Relaxed structures: TaMo2BC

In TaMo2BC, every Mo atom was replaced by Cr or W. Each began in the structure of TaMo2BC, and the atoms and the lattice relaxed within its symmetry.

TaMo2BC (Pmc21), relaxed in PBEsol:
{"group": "Pmc2_1", "cell": {"a": 3.04, "b": 6.109, "c": 6.159}, "sites": [["B", "2a", 0, 0.1093, 0.1416], ["C", "2a", 0, 0.3953, 0.8555], ["Mo", "2b", 0.5, 0.1073, 0.8478], ["Mo", "2b", 0.5, 0.4118, 0.1561], ["Ta", "2a", 0, 0.2531, 0.499]]}

TaCr2BC (Pmc21), held on the lattice of TaMo2BC, spin-polarized, relaxed in PBEsol:
{"group": "Pmc2_1", "cell": {"a": 3.04, "b": 6.109, "c": 6.159}, "sites": [["B", "2a", 0, 0.112, 0.1191], ["C", "2a", 0, 0.2944, 0.9101], ["Cr", "2b", 0.5, 0.05, 0.8373], ["Cr", "2b", 0.5, 0.3686, 0.1194], ["Ta", "2a", 0, 0.2822, 0.5142]]}
